Relaxed structures: La6RuSn2

Films of La6RuSn2 with (10-10) faces were cut to different thicknesses. Each has the bulk's composition, and bare surfaces. Indices refer to the conventional cell of the ordered crystal (P-62m). The in-plane lattice was held at the bulk's, and all atoms relaxed.

La6RuSn2 (P-62m), relaxed in PBEsol:
{"group": "P-62m", "cell": {"a": 8.393, "c": 4.37}, "sites": [["La", "3f", 0, 0.4123, 0], ["La", "3g", 0, 0.768, 0.5], ["Ru", "1a", 0, 0, 0], ["Sn", "2d", "1/3", "2/3", 0.5]]}

The (10-10) surface of La6RuSn2 (P-62m), 7.3 Å film, relaxed in r2SCAN:
9
Lattice="8.4431 0 0 0 4.5643 0 0 0 18.9959" pbc="T T F"
La 2.119 0 6.567
Sn 0.063 2.282 7.202
La 5.236 2.282 7.626
Ru 4.61 0 9.498
La 7.583 0 9.498
La 2.523 2.282 9.498
La 5.236 2.282 11.37
Sn 0.063 2.282 11.793
La 2.119 0 12.428

The (10-10) surface of La6RuSn2 (P-62m), 7.3 Å film, relaxed in PBEsol:
9
Lattice="8.3887 0 0 0 4.3753 0 0 0 18.9959" pbc="T T F"
La 2.216 0 6.676
Sn 0.028 2.188 7.168
La 5.163 2.188 7.663
Ru 4.556 0 9.498
La 7.59 0 9.498
La 2.402 2.188 9.498
La 5.163 2.188 11.333
Sn 0.028 2.188 11.828
La 2.216 0 12.32

The (10-10) surface of La6RuSn2 (P-62m), 14.5 Å film, relaxed in r2SCAN:
18
Lattice="8.4431 0 0 0 4.5643 0 0 0 26.2666" pbc="T T F"
La 2.121 0 6.419
Sn 0.099 2.282 7.316
La 5.232 2.282 7.307
Ru 4.104 0 8.558
La 7.51 0 9.475
La 2.512 2.282 9.497
La 5.356 2.282 11.122
Sn 0.073 2.282 11.904
La 2.546 0 12.552
La 6.768 0 13.715
Sn 4.294 2.282 14.362
La 1.134 2.282 15.144
La 3.288 0 16.792
La 6.733 2.282 16.77
Ru 8.326 0 17.708
La 1.01 2.282 18.96
Sn 4.32 2.282 18.951
La 6.342 0 19.847

The (10-10) surface of La6RuSn2 (P-62m), 14.5 Å film, relaxed in PBEsol:
18
Lattice="8.3887 0 0 0 4.3753 0 0 0 26.2666" pbc="T T F"
La 2.24 0 6.531
Sn 0.136 2.188 7.336
La 5.237 2.188 7.47
Ru 4.106 0 8.758
La 7.486 0 9.526
La 2.413 2.188 9.602
La 5.259 2.188 11.144
Sn 0.006 2.188 11.941
La 2.478 0 12.533
La 6.672 0 13.734
Sn 4.2 2.188 14.326
La 1.065 2.188 15.122
La 3.292 0 16.741
La 6.607 2.188 16.665
Ru 8.301 0 17.508
La 1.043 2.188 18.796
Sn 4.33 2.188 18.931
La 6.434 0 19.736

The (10-10) surface of La6RuSn2 (P-62m), 21.8 Å film, relaxed in r2SCAN:
27
Lattice="8.4431 0 0 0 4.5643 0 0 0 33.5373" pbc="T T F"
La 2.084 0 6.379
Sn 0.065 2.282 7.276
La 5.202 2.282 7.266
Ru 4.084 0 8.523
La 7.498 0 9.446
La 2.478 2.282 9.464
La 5.289 2.282 11.039
Sn 0.031 2.282 11.862
La 2.488 0 12.566
La 6.746 0 13.714
Sn 4.286 2.282 14.319
La 1.02 2.282 15.098
Ru 0.119 0 16.769
La 3.598 0 16.769
La 6.612 2.282 16.769
La 1.02 2.282 18.44
Sn 4.286 2.282 19.218
La 6.746 0 19.824
La 2.488 0 20.971
Sn 0.031 2.282 21.675
La 5.289 2.282 22.499
La 7.498 0 24.091
La 2.478 2.282 24.074
Ru 4.084 0 25.015
Sn 0.065 2.282 26.261
La 5.202 2.282 26.271
La 2.084 0 27.158

The (10-10) surface of La6RuSn2 (P-62m), 21.8 Å film, relaxed in PBEsol:
27
Lattice="8.3887 0 0 0 4.3753 0 0 0 33.5373" pbc="T T F"
La 2.24 0 6.539
Sn 0.128 2.188 7.32
La 5.235 2.188 7.48
Ru 4.124 0 8.793
La 7.494 0 9.526
La 2.389 2.188 9.599
La 5.23 2.188 11.121
Sn 8.375 2.188 11.932
La 2.451 0 12.569
La 6.677 0 13.798
Sn 4.211 2.188 14.332
La 0.99 2.188 15.085
Ru 0.036 0 16.769
La 3.472 0 16.769
La 6.457 2.188 16.769
La 0.99 2.188 18.452
Sn 4.211 2.188 19.205
La 6.677 0 19.739
La 2.451 0 20.968
Sn 8.375 2.188 21.605
La 5.23 2.188 22.417
La 2.389 2.188 23.938
La 7.494 0 24.011
Ru 4.124 0 24.744
La 5.235 2.188 26.057
Sn 0.128 2.188 26.217
La 2.24 0 26.998
